Relaxed structures: ZnC2O4

In ZnC2O4, one Zn atom in 6 was replaced by Ga or Hg. All runs used one cell of 42 atoms, in which the atoms and the lattice relaxed.

ZnC2O4 (P21/c), relaxed in r2SCAN+D3(BJ)-ATM:
{"group": "P2_1/c", "cell": {"a": 5.338, "b": 5.057, "c": 6.105, "beta": 119.8}, "sites": [["C", "4e", 0.4562, 0.121, 0.9114], ["O", "4e", 0.2025, 0.207, 0.8234], ["O", "4e", 0.3558, 0.7156, 0.6315], ["Zn", "2a", 0, 0, 0]]}

Ga substituting for Zn in ZnC2O4 (P21/c), 1 in 6, spin-polarized, relaxed in r2SCAN+D3(BJ):
{"group": "P-1", "cell": {"a": 7.214, "b": 7.723, "c": 7.946, "alpha": 86.42, "beta": 81.32, "gamma": 76.39}, "sites": [["C", "2i", 0.0427, 0.4962, 0.5842], ["C", "2i", 0.0431, 0.583, 0.9953], ["C", "2i", 0.285, 0.757, 0.3352], ["C", "2i", 0.2923, 0.8348, 0.7423], ["C", "2i", 0.363, 0.9164, 0.3334], ["C", "2i", 0.3743, 0.8333, 0.9105], ["Ga", "1b", 0, 0, 0.5], ["O", "2i", 0.0665, 0.4276, 0.2913], ["O", "2i", 0.0676, 0.2737, 0.9492], ["O", "2i", 0.1081, 0.7715, 0.4024], ["O", "2i", 0.1208, 0.9235, 0.7357], ["O", "2i", 0.2154, 0.4142, 0.5849], ["O", "2i", 0.2165, 0.5639, 0.9341], ["O", "2i", 0.2456, 0.0585, 0.3966], ["O", "2i", 0.2674, 0.9186, 0.0312], ["O", "2i", 0.3947, 0.613, 0.2755], ["O", "2i", 0.3995, 0.7483, 0.6239], ["O", "2i", 0.4556, 0.2545, 0.0844], ["O", "2i", 0.4625, 0.0926, 0.7262], ["Zn", "1a", 0, 0, 0], ["Zn", "2i", 0.3372, 0.3244, 0.8347], ["Zn", "2i", 0.3374, 0.3578, 0.3278]]}

Ga substituting for Zn in ZnC2O4 (P21/c), 1 in 6, spin-polarized, relaxed in rVV10:
{"group": "P-1", "cell": {"a": 7.304, "b": 7.831, "c": 8.07, "alpha": 86.86, "beta": 81.61, "gamma": 76.32}, "sites": [["C", "2i", 0.0427, 0.4971, 0.5833], ["C", "2i", 0.0429, 0.5822, 0.996], ["C", "2i", 0.2849, 0.7575, 0.3343], ["C", "2i", 0.2923, 0.8342, 0.7435], ["C", "2i", 0.3629, 0.9155, 0.3343], ["C", "2i", 0.3742, 0.8338, 0.91], ["Ga", "1b", 0, 0, 0.5], ["O", "2i", 0.0654, 0.4261, 0.2924], ["O", "2i", 0.0672, 0.2745, 0.9483], ["O", "2i", 0.1083, 0.7712, 0.3998], ["O", "2i", 0.121, 0.9227, 0.7369], ["O", "2i", 0.2153, 0.4158, 0.5845], ["O", "2i", 0.2161, 0.5638, 0.936], ["O", "2i", 0.2466, 0.0579, 0.3975], ["O", "2i", 0.2685, 0.9192, 0.0309], ["O", "2i", 0.3942, 0.6137, 0.2745], ["O", "2i", 0.3982, 0.7479, 0.6246], ["O", "2i", 0.4557, 0.2534, 0.0846], ["O", "2i", 0.4631, 0.0932, 0.7239], ["Zn", "1a", 0, 0, 0], ["Zn", "2i", 0.337, 0.3243, 0.8348], ["Zn", "2i", 0.3374, 0.3576, 0.3279]]}

Ga substituting for Zn in ZnC2O4 (P21/c), 1 in 6, spin-polarized, relaxed in r2SCAN+D3(BJ)-ATM:
{"group": "P-1", "cell": {"a": 7.225, "b": 7.75, "c": 7.965, "alpha": 86.4, "beta": 81.2, "gamma": 76.19}, "sites": [["C", "2i", 0.0425, 0.4959, 0.5841], ["C", "2i", 0.0428, 0.5828, 0.9949], ["C", "2i", 0.2852, 0.7572, 0.3356], ["C", "2i", 0.2924, 0.835, 0.7423], ["C", "2i", 0.3625, 0.9162, 0.3331], ["C", "2i", 0.374, 0.8327, 0.9103], ["Ga", "1b", 0, 0, 0.5], ["O", "2i", 0.0673, 0.4286, 0.2914], ["O", "2i", 0.068, 0.2741, 0.9497], ["O", "2i", 0.1085, 0.7716, 0.4032], ["O", "2i", 0.121, 0.9238, 0.7359], ["O", "2i", 0.2154, 0.4143, 0.5845], ["O", "2i", 0.2161, 0.5635, 0.9332], ["O", "2i", 0.2449, 0.0579, 0.3965], ["O", "2i", 0.2669, 0.9176, 0.031], ["O", "2i", 0.3952, 0.6134, 0.2758], ["O", "2i", 0.4, 0.749, 0.6238], ["O", "2i", 0.456, 0.2554, 0.0848], ["O", "2i", 0.4633, 0.0927, 0.7272], ["Zn", "1a", 0, 0, 0], ["Zn", "2i", 0.3371, 0.3241, 0.8348], ["Zn", "2i", 0.338, 0.36, 0.3274]]}

Hg substituting for Zn in ZnC2O4 (P21/c), 1 in 6, relaxed in r2SCAN+D3(BJ):
{"group": "P-1", "cell": {"a": 7.481, "b": 7.645, "c": 8.072, "alpha": 86.11, "beta": 81.19, "gamma": 76.82}, "sites": [["C", "2i", 0.0382, 0.4992, 0.5836], ["C", "2i", 0.0403, 0.5847, 0.9986], ["C", "2i", 0.2952, 0.8339, 0.7611], ["C", "2i", 0.3142, 0.7429, 0.328], ["C", "2i", 0.3771, 0.8278, 0.9255], ["C", "2i", 0.3965, 0.9135, 0.3222], ["Hg", "1b", 0, 0, 0.5], ["O", "2i", 0.0683, 0.2732, 0.947], ["O", "2i", 0.0694, 0.4173, 0.2982], ["O", "2i", 0.1277, 0.915, 0.7654], ["O", "2i", 0.1456, 0.7536, 0.3767], ["O", "2i", 0.2029, 0.4149, 0.5887], ["O", "2i", 0.2085, 0.5682, 0.9431], ["O", "2i", 0.2713, 0.9074, 0.0458], ["O", "2i", 0.2936, 0.0587, 0.3731], ["O", "2i", 0.3964, 0.758, 0.6366], ["O", "2i", 0.4244, 0.5987, 0.2797], ["O", "2i", 0.4351, 0.107, 0.7353], ["O", "2i", 0.4568, 0.2567, 0.0744], ["Zn", "1a", 0, 0, 0], ["Zn", "2i", 0.3232, 0.3385, 0.837], ["Zn", "2i", 0.3372, 0.3345, 0.33]]}

Hg substituting for Zn in ZnC2O4 (P21/c), 1 in 6, relaxed in rVV10:
{"group": "P-1", "cell": {"a": 7.579, "b": 7.757, "c": 8.196, "alpha": 86.47, "beta": 81.39, "gamma": 76.7}, "sites": [["C", "2i", 0.038, 0.4995, 0.583], ["C", "2i", 0.0402, 0.5839, 0.999], ["C", "2i", 0.2953, 0.8336, 0.7613], ["C", "2i", 0.3147, 0.7427, 0.3276], ["C", "2i", 0.3769, 0.8285, 0.9245], ["C", "2i", 0.3958, 0.9122, 0.3229], ["Hg", "1b", 0, 0, 0.5], ["O", "2i", 0.0677, 0.274, 0.9466], ["O", "2i", 0.0686, 0.4172, 0.2986], ["O", "2i", 0.1279, 0.914, 0.765], ["O", "2i", 0.1467, 0.7523, 0.3752], ["O", "2i", 0.2024, 0.4155, 0.5884], ["O", "2i", 0.208, 0.5679, 0.9442], ["O", "2i", 0.2721, 0.9079, 0.0449], ["O", "2i", 0.2928, 0.0571, 0.3737], ["O", "2i", 0.3959, 0.7579, 0.6369], ["O", "2i", 0.4252, 0.5989, 0.2794], ["O", "2i", 0.436, 0.1071, 0.7335], ["O", "2i", 0.4572, 0.2554, 0.0752], ["Zn", "1a", 0, 0, 0], ["Zn", "2i", 0.3226, 0.3384, 0.8362], ["Zn", "2i", 0.3371, 0.334, 0.3296]]}

Hg substituting for Zn in ZnC2O4 (P21/c), 1 in 6, relaxed in r2SCAN+D3(BJ)-ATM:
{"group": "P-1", "cell": {"a": 7.492, "b": 7.661, "c": 8.092, "alpha": 86.09, "beta": 81.07, "gamma": 76.67}, "sites": [["C", "2i", 0.0381, 0.4988, 0.5835], ["C", "2i", 0.0401, 0.5846, 0.9983], ["C", "2i", 0.2953, 0.8341, 0.7613], ["C", "2i", 0.3145, 0.7431, 0.3282], ["C", "2i", 0.3769, 0.8274, 0.9254], ["C", "2i", 0.3963, 0.9136, 0.3217], ["Hg", "1b", 0, 0, 0.5], ["O", "2i", 0.0687, 0.2734, 0.9475], ["O", "2i", 0.0699, 0.4183, 0.2983], ["O", "2i", 0.1279, 0.9154, 0.7656], ["O", "2i", 0.1461, 0.7539, 0.3776], ["O", "2i", 0.2027, 0.4146, 0.5883], ["O", "2i", 0.208, 0.5681, 0.9423], ["O", "2i", 0.2707, 0.9066, 0.0457], ["O", "2i", 0.2933, 0.0587, 0.3726], ["O", "2i", 0.3969, 0.7586, 0.6369], ["O", "2i", 0.4248, 0.5992, 0.2798], ["O", "2i", 0.4354, 0.107, 0.7362], ["O", "2i", 0.4571, 0.2571, 0.0746], ["Zn", "1a", 0, 0, 0], ["Zn", "2i", 0.3234, 0.3383, 0.8375], ["Zn", "2i", 0.3371, 0.3343, 0.3301]]}
